Relaxed structures: Ba2ZnNAs

Films of Ba2ZnNAs with (010) faces were cut to different thicknesses. Each has the bulk's composition, and bare surfaces. Indices refer to the conventional cell of the ordered crystal (P21/m). The in-plane lattice was held at the bulk's, and all atoms relaxed.

The (010) surface of Ba2ZnNAs (P21/m), 4.1 Å film, relaxed in HSE06:
10
Lattice="9.171 -0.0119 0 -2.264 6.8119 0 0 0 15.0742" pbc="T T F"
Ba 3.224 1.398 5.965
Ba 7.854 0.367 6.287
As 1.457 5.217 6.789
N 0.932 1.266 6.982
Zn 0.761 3.084 7.112
Zn 6.146 3.716 7.963
N 5.975 5.535 8.092
As 5.45 1.583 8.285
Ba -0.947 6.434 8.788
Ba 3.683 5.402 9.109

The (010) surface of Ba2ZnNAs (P21/m), 4.1 Å film, relaxed in PBEsol:
10
Lattice="9.039 0.0001 0 -2.2228 6.7221 0 0 0 15.0742" pbc="T T F"
Ba 3.176 1.479 6.026
Ba 7.742 0.415 6.274
As 1.412 5.193 6.766
N 0.912 1.283 7.071
Zn 0.69 3.091 7.176
Zn 6.127 3.631 7.899
N 5.904 5.44 8.004
As 5.404 1.529 8.308
Ba -0.926 6.307 8.8
Ba 3.641 5.243 9.048

The (010) surface of Ba2ZnNAs (P21/m), 4.1 Å film, relaxed in r2SCAN:
10
Lattice="9.2005 -0.0088 0 -2.2691 6.7889 0 0 0 15.0742" pbc="T T F"
Ba 3.255 1.461 6.007
Ba 7.869 0.442 6.306
As 1.468 5.198 6.704
N 0.947 1.285 7.043
Zn 0.774 3.097 7.125
Zn 6.158 3.683 7.949
N 5.985 5.495 8.031
As 5.463 1.582 8.37
Ba -0.937 6.338 8.768
Ba 3.676 5.319 9.067

The (010) surface of Ba2ZnNAs (P21/m), 6.2 Å film, relaxed in HSE06:
15
Lattice="9.171 -0.0119 0 -2.264 6.8119 0 0 0 17.1484" pbc="T T F"
Ba 8.223 1.322 6.33
As 1.226 4.026 6.379
Ba 3.05 1.353 6.478
N 5.657 5.817 6.794
Zn 5.613 4.036 6.988
N 1.806 1.045 8.574
As 5.703 2.203 8.574
Zn 1.293 2.979 8.574
Ba -1.163 5.433 8.574
Ba 3.445 5.684 8.574
Zn 5.613 4.036 10.16
N 5.657 5.817 10.354
Ba 3.05 1.353 10.671
Ba 8.223 1.322 10.819
As 1.226 4.026 10.769

The (010) surface of Ba2ZnNAs (P21/m), 6.2 Å film, relaxed in PBEsol:
15
Lattice="9.039 0.0001 0 -2.2228 6.7221 0 0 0 17.1484" pbc="T T F"
Ba 8.129 1.362 6.411
As 1.276 4.001 6.398
Ba 3.017 1.309 6.495
N 5.613 5.745 6.802
Zn 5.493 3.969 6.99
N 1.69 1.038 8.574
As 5.58 2.154 8.574
Zn 1.3 2.975 8.574
Ba -1.178 5.334 8.574
Ba 3.394 5.613 8.574
Zn 5.493 3.969 10.158
N 5.613 5.745 10.347
Ba 3.017 1.309 10.654
Ba 8.129 1.362 10.737
As 1.276 4.001 10.75

The (010) surface of Ba2ZnNAs (P21/m), 6.2 Å film, relaxed in r2SCAN:
15
Lattice="9.2005 -0.0088 0 -2.2691 6.7889 0 0 0 17.1484" pbc="T T F"
Ba 8.256 1.335 6.338
As 1.21 4.034 6.396
Ba 3.072 1.371 6.47
N 5.679 5.772 6.777
Zn 5.654 4.004 7.011
N 1.782 1.065 8.574
As 5.726 2.179 8.574
Zn 1.282 2.983 8.574
Ba -1.153 5.409 8.574
Ba 3.448 5.639 8.574
Zn 5.654 4.004 10.137
N 5.679 5.772 10.371
Ba 3.072 1.371 10.679
Ba 8.256 1.335 10.81
As 1.21 4.034 10.753

The (010) surface of Ba2ZnNAs (P21/m), 8.3 Å film, relaxed in HSE06:
20
Lattice="9.171 -0.0119 0 -2.264 6.8119 0 0 0 19.2227" pbc="T T F"
Ba 8.389 1.536 6.448
Ba 3.029 1.449 6.553
Zn 5.703 4.174 6.728
As 1.241 4.51 6.671
N 5.793 5.977 6.94
As 5.68 2.355 8.249
N 1.402 1.258 8.468
Ba -1.341 5.549 8.609
Ba 3.731 5.731 8.553
Zn 1.293 3.169 8.671
Ba 8.248 1.251 10.614
Zn 5.614 3.631 10.552
Ba 3.176 1.069 10.669
N 5.505 5.542 10.754
As 1.227 4.445 10.973
N 1.114 0.823 12.283
Zn 1.204 2.626 12.494
As 5.666 2.29 12.552
Ba 3.878 5.351 12.669
Ba -1.482 5.264 12.774

The (010) surface of Ba2ZnNAs (P21/m), 8.3 Å film, relaxed in PBEsol:
20
Lattice="9.039 0.0001 0 -2.2228 6.7221 0 0 0 19.2227" pbc="T T F"
Ba 8.258 1.577 6.501
Ba 2.998 1.471 6.554
As 1.253 4.494 6.711
Zn 5.582 4.127 6.782
N 5.697 5.924 6.981
As 5.576 2.333 8.307
N 1.341 1.254 8.451
Ba -1.316 5.467 8.624
Ba 3.664 5.679 8.615
Zn 1.281 3.149 8.686
Zn 5.535 3.573 10.537
Ba 3.152 1.043 10.608
Ba 8.133 1.255 10.598
N 5.475 5.469 10.772
As 1.24 4.389 10.916
N 1.119 0.798 12.241
Zn 1.235 2.595 12.441
As 5.563 2.228 12.511
Ba -1.442 5.145 12.721
Ba 3.818 5.251 12.669

The (010) surface of Ba2ZnNAs (P21/m), 8.3 Å film, relaxed in r2SCAN:
20
Lattice="9.2005 -0.0088 0 -2.2691 6.7889 0 0 0 19.2227" pbc="T T F"
Ba 8.405 1.55 6.442
Ba 3.046 1.453 6.537
As 1.234 4.532 6.686
Zn 5.725 4.144 6.764
N 5.808 5.943 6.936
As 5.691 2.347 8.283
N 1.378 1.271 8.452
Ba -1.345 5.523 8.627
Ba 3.735 5.695 8.574
Zn 1.283 3.171 8.651
Ba 3.196 1.085 10.649
Ba 8.276 1.257 10.596
Zn 5.649 3.609 10.572
N 5.553 5.509 10.771
As 1.241 4.433 10.94
N 1.124 0.837 12.287
As 5.698 2.248 12.536
Zn 1.206 2.636 12.458
Ba 3.885 5.327 12.686
Ba -1.473 5.23 12.78
